Relaxed structures: NbAl3

In NbAl3, a fraction x of the Al atoms was replaced by Co. Every composition used one cell of 8 atoms with 6 of these sites, and the atoms and the lattice relaxed.

NbAl3 (I4/mmm), relaxed in SG4 (VASP):
{"group": "I4/mmm", "cell": {"a": 3.823, "c": 8.564}, "sites": [["Al", "2b", 0, 0, 0.5], ["Al", "4d", 0, 0.5, 0.25], ["Nb", "2a", 0, 0, 0]]}

NbAl2Co (Fmmm), spin-polarized, relaxed in r2SCAN (VASP):
{"group": "Fmmm", "cell": {"a": 5.428, "b": 5.431, "c": 8.201}, "sites": [["Al", "8f", 0.25, 0.25, 0.25], ["Co", "4b", 0, 0, 0.5], ["Nb", "4a", 0, 0, 0]]}

NbAl2Co (Fmmm), spin-polarized, relaxed in PBEsol (VASP):
{"group": "Fmmm", "cell": {"a": 5.383, "b": 5.384, "c": 7.883}, "sites": [["Al", "8f", 0.25, 0.25, 0.25], ["Co", "4b", 0, 0, 0.5], ["Nb", "4a", 0, 0, 0]]}

NbAlCo2 (I-4m2), relaxed in r2SCAN (VASP):
{"group": "I-4m2", "cell": {"a": 3.555, "c": 8.151}, "sites": [["Al", "2d", 0, 0.5, 0.75], ["Co", "2b", 0, 0, 0.5], ["Co", "2c", 0, 0.5, 0.25], ["Nb", "2a", 0, 0, 0]]}

NbAlCo2 (started in I-4m2), relaxed in PBEsol (VASP):
{"group": "F222", "cell": {"a": 5.014, "b": 5.015, "c": 8.094}, "sites": [["Al", "4c", 0.25, 0.25, 0.25], ["Co", "4b", 0, 0, 0.5], ["Co", "4d", 0.25, 0.25, 0.75], ["Nb", "4a", 0, 0, 0]]}

NbAlCo2 (started in I-4m2), relaxed in SG4 (VASP):
{"group": "F222", "cell": {"a": 5.02, "b": 5.021, "c": 8.091}, "sites": [["Al", "4c", 0.25, 0.25, 0.25], ["Co", "4b", 0, 0, 0.5], ["Co", "4d", 0.25, 0.25, 0.75], ["Nb", "4a", 0, 0, 0]]}

Nb2AlCo5 (C222), spin-polarized, relaxed in PBEsol (VASP):
{"group": "C222", "cell": {"a": 5.04, "b": 7.637, "c": 5.061}, "sites": [["Al", "2c", 0, 0.5, 0.5], ["Co", "2a", 0, 0, 0], ["Co", "2b", 0, 0.5, 0], ["Co", "2d", 0, 0, 0.5], ["Co", "4k", 0.25, 0.25, 0.2799], ["Nb", "4k", 0.25, 0.25, 0.7888]]}

NbCo3 (Fmmm), spin-polarized, relaxed in r2SCAN (VASP):
{"group": "Fmmm", "cell": {"a": 5.105, "b": 5.107, "c": 7.448}, "sites": [["Co", "4b", 0, 0, 0.5], ["Co", "8f", 0.25, 0.25, 0.25], ["Nb", "4a", 0, 0, 0]]}

NbCo3 (started in Fmmm), spin-polarized, relaxed in PBEsol (VASP):
{"group": "I4/mmm", "cell": {"a": 3.595, "c": 7.243}, "sites": [["Co", "2b", 0, 0, 0.5], ["Co", "4d", 0, 0.5, 0.25], ["Nb", "2a", 0, 0, 0]]}
